Computed properties of Ir3Pb2Al (P4/mmm)

This crystal was derived from Ir3Ga2Al (P4/mmm) by replacing Ga by Pb.

How was it computed?
Structure relaxed by r2SCAN in our DFT code. Relaxed separately: the hybrid HSE06 (our DFT code), PBEsol (our DFT code) and r2SCAN+SOC (our DFT code).

Computing times, on virtual CPUs of a shared Intel Xeon server
Method | k-points | One run
r2SCAN (our DFT code) | 13×13×4 | 2.2 min on 1 CPU
r2SCAN (VASP) | 13×13×4 | not given
PBEsol (our DFT code) | 13×13×4 | 2 min on 1 CPU
r2SCAN-L (VASP) | 13×13×4 | not given
r2SCAN+SOC (our DFT code) | 13×13×4 | 3.1 min on 2 CPUs
HSE06 (our DFT code) | 11×11×3 | 1.7 min on 4 CPUs
One run is the wall time to compute the 6-atom cell from scratch, at fixed geometry with those k-points, plus any analysis of its bands, orbitals and charges, which differs between methods.

A machine-learned potential finds that this structure, once disturbed, distorts and gains at least 120 meV per atom. HSE06 tends to make a metal's bands too wide and its moments too large, so a GGA is often nearer to measurement. The density of states is a broadened average over interpolated bands, and can be 20% or more from the value at the Fermi level itself.

Where are the atoms?
The crystal is tetragonal, P4/mmm (No. 123), with a = 3.073 Å, c = 10.937 Å. Its sites are Al 1d (1/2, 1/2, 1/2); Pb 2h (1/2, 1/2, 0.1805); Ir 1a (0, 0, 0), 2g (0, 0, 0.3669).

What does the calculation predict?
Property | r2SCAN | HSE06 | PBEsol | r2SCAN+SOC
Formation energy (eV/atom) | 0.082 | −0.011 | 0.123 | 0.138
Volume per atom (Å³) | 17.22 | 16.94 | 16.99 | 17.20
Bulk modulus (GPa) | n/a | n/a | 170 | n/a
Density of states at E_F (states/eV per atom) | 0.41 | 0.26 | 0.45 | 0.39
Highest phonon at Γ (cm⁻¹) | 328 | 341 | 328 | n/a

It has no band gap in r2SCAN. It has none in HSE06 either.

What is known of its stability?
At 0 K, r2SCAN finds a vibration that is very soft or unstable, though PBEsol finds no imaginary vibration at the zone centre. In r2SCAN it is unstable against its elements.